Relaxed structures: NbMnAs

Films of NbMnAs with (10-10) faces were cut to different thicknesses. Each has the bulk's composition, and bare surfaces. Indices refer to the conventional cell of the ordered crystal (P-62m). The in-plane lattice was held at the bulk's, and all atoms relaxed.

The (10-10) surface of NbMnAs (P-62m), 5.6 Å film, spin-polarized, not the ground state, relaxed in PBEsol:
9
Lattice="6.4369 0 0 0 3.5241 0 0 0 17.5493" pbc="T T F"
Nb 4.56 0 6.684
As 0.052 1.762 6.808
Mn 2.465 1.762 7.196
Nb 0.475 0 8.775
As 3.099 0 8.775
Mn 4.801 1.762 8.775
Mn 2.465 1.762 10.353
As 0.052 1.762 10.742
Nb 4.56 0 10.865

The (10-10) surface of NbMnAs (P-62m), 5.6 Å film, spin-polarized, not the ground state, relaxed in r2SCAN:
9
Lattice="6.6157 0 0 0 3.6633 0 0 0 17.5493" pbc="T T F"
Nb 4.754 0 6.693
As 0.032 1.832 6.82
Mn 2.519 1.832 7.074
Nb 0.484 0 8.775
As 3.154 0 8.775
Mn 4.908 1.832 8.775
Mn 2.519 1.832 10.475
As 0.032 1.832 10.729
Nb 4.754 0 10.856

The (10-10) surface of NbMnAs (P-62m), 11.1 Å film, spin-polarized, not the ground state, relaxed in PBEsol (doubtful):
18
Lattice="6.4369 0 0 0 3.5241 0 0 0 23.124" pbc="T T F"
Nb 4.62 0 6.746
As 0.106 1.762 6.749
Mn 2.484 1.762 7.271
Nb 0.531 0 8.729
Mn 4.805 1.762 8.682
As 3.141 0 8.817
Mn 2.401 1.762 10.213
As 6.394 1.762 10.578
Nb 4.484 0 11.079
Nb 1.266 0 12.045
As 3.176 1.762 12.546
Mn 5.619 1.762 12.911
As 6.359 0 14.307
Nb 3.749 0 14.395
Mn 1.587 1.762 14.442
Mn 5.702 1.762 15.853
Nb 1.402 0 16.378
As 3.324 1.762 16.375

The (10-10) surface of NbMnAs (P-62m), 11.1 Å film, spin-polarized, not the ground state, relaxed in r2SCAN (doubtful):
18
Lattice="6.6157 0 0 0 3.6633 0 0 0 23.124" pbc="T T F"
Nb 4.84 0 6.636
As 0.087 1.832 6.793
Mn 2.594 1.832 6.793
As 3.191 0 8.62
Mn 4.919 1.832 8.661
Nb 0.531 0 8.819
Mn 2.44 1.832 10.103
As 6.554 1.832 10.63
Nb 4.615 0 11.034
Nb 1.307 0 12.09
As 3.246 1.832 12.494
Mn 5.748 1.832 13.021
Nb 3.838 0 14.305
As 6.499 0 14.504
Mn 1.611 1.832 14.463
As 3.395 1.832 16.331
Mn 5.902 1.832 16.331
Nb 1.532 0 16.488

The (10-10) surface of NbMnAs (P-62m), 16.7 Å film, spin-polarized, not the ground state, relaxed in PBEsol (doubtful):
27
Lattice="6.4369 0 0 0 3.5241 0 0 0 28.6988" pbc="T T F"
As 0.127 1.762 6.741
Nb 4.638 0 6.768
Mn 2.49 1.762 7.285
Nb 0.537 0 8.727
Mn 4.814 1.762 8.668
As 3.15 0 8.825
Mn 2.408 1.762 10.198
As 6.412 1.762 10.579
Nb 4.515 0 11.073
Nb 1.27 0 12.066
As 3.186 1.762 12.499
Mn 5.608 1.762 12.92
Nb 3.793 0 14.349
As 6.413 0 14.349
Mn 1.6 1.762 14.349
Mn 5.608 1.762 15.779
As 3.186 1.762 16.2
Nb 1.27 0 16.633
Nb 4.515 0 17.626
As 6.412 1.762 18.12
Mn 2.408 1.762 18.501
As 3.15 0 19.874
Nb 0.537 0 19.972
Mn 4.814 1.762 20.03
Mn 2.49 1.762 21.414
Nb 4.638 0 21.931
As 0.127 1.762 21.958

The (10-10) surface of NbMnAs (P-62m), 16.7 Å film, spin-polarized, not the ground state, relaxed in r2SCAN (doubtful):
27
Lattice="6.6157 0 0 0 3.6633 0 0 0 28.6988" pbc="T T F"
Nb 4.86 0 6.554
As 0.103 1.832 6.705
Mn 2.611 1.832 6.703
As 3.212 0 8.536
Mn 4.939 1.832 8.581
Nb 0.551 0 8.731
Mn 2.464 1.832 10.017
As 6.579 1.832 10.54
Nb 4.629 0 10.982
Nb 1.336 0 12.009
As 3.269 1.832 12.433
Mn 5.752 1.832 12.915
Nb 3.838 0 14.349
As 6.568 0 14.349
Mn 1.603 1.832 14.349
Mn 5.752 1.832 15.784
As 3.269 1.832 16.266
Nb 1.336 0 16.69
Nb 4.629 0 17.716
As 6.579 1.832 18.158
Mn 2.464 1.832 18.682
Nb 0.551 0 19.968
Mn 4.939 1.832 20.118
As 3.212 0 20.163
As 0.103 1.832 21.994
Mn 2.611 1.832 21.995
Nb 4.86 0 22.144

The (10-10) surface of NbMnAs (P-62m), 22.3 Å film, spin-polarized, not the ground state, relaxed in PBEsol (doubtful):
36
Lattice="6.4369 0 0 0 3.5241 0 0 0 34.2735" pbc="T T F"
As 0.131 1.762 6.741
Nb 4.642 0 6.762
Mn 2.496 1.762 7.281
Nb 0.542 0 8.727
Mn 4.819 1.762 8.67
As 3.155 0 8.822
Mn 2.413 1.762 10.195
As 6.417 1.762 10.579
Nb 4.517 0 11.072
Nb 1.276 0 12.065
As 3.19 1.762 12.498
Mn 5.612 1.762 12.922
Nb 3.797 0 14.347
As 6.42 0 14.349
Mn 1.608 1.762 14.352
Mn 5.612 1.762 15.763
As 3.206 1.762 16.207
Nb 1.299 0 16.621
Nb 4.517 0 17.652
As 6.424 1.762 18.067
Mn 2.393 1.762 18.51
Nb 0.578 0 19.926
As 3.202 0 19.925
Mn 4.827 1.762 19.922
Mn 2.394 1.762 21.351
As 6.409 1.762 21.776
Nb 4.494 0 22.209
Nb 1.299 0 23.202
As 3.198 1.762 23.694
Mn 5.631 1.762 24.079
Nb 3.76 0 25.547
As 6.373 0 25.452
Mn 1.601 1.762 25.604
Mn 5.714 1.762 26.993
Nb 1.424 0 27.512
As 3.349 1.762 27.533

The (10-10) surface of NbMnAs (P-62m), 22.3 Å film, spin-polarized, not the ground state, relaxed in r2SCAN (doubtful):
36
Lattice="6.6157 0 0 0 3.6633 0 0 0 34.2735" pbc="T T F"
Nb 4.868 0 6.477
As 0.112 1.832 6.628
Mn 2.62 1.832 6.626
As 3.219 0 8.458
Mn 4.947 1.832 8.503
Nb 0.559 0 8.654
Mn 2.474 1.832 9.938
As 6.591 1.832 10.464
Nb 4.642 0 10.903
Nb 1.349 0 11.935
As 3.278 1.832 12.351
Mn 5.763 1.832 12.837
Nb 3.85 0 14.263
As 6.583 0 14.274
Mn 1.613 1.832 14.28
Mn 5.764 1.832 15.697
As 3.28 1.832 16.176
Nb 1.338 0 16.646
Nb 4.645 0 17.627
As 6.587 1.832 18.098
Mn 2.456 1.832 18.577
Nb 0.542 0 20.01
As 3.275 0 20
Mn 4.921 1.832 19.994
Mn 2.455 1.832 21.436
As 6.586 1.832 21.922
Nb 4.657 0 22.338
Nb 1.334 0 23.371
As 3.283 1.832 23.81
Mn 5.781 1.832 24.335
Nb 3.867 0 25.62
As 6.527 0 25.816
Mn 1.639 1.832 25.77
As 3.419 1.832 27.645
Mn 5.928 1.832 27.648
Nb 1.56 0 27.796
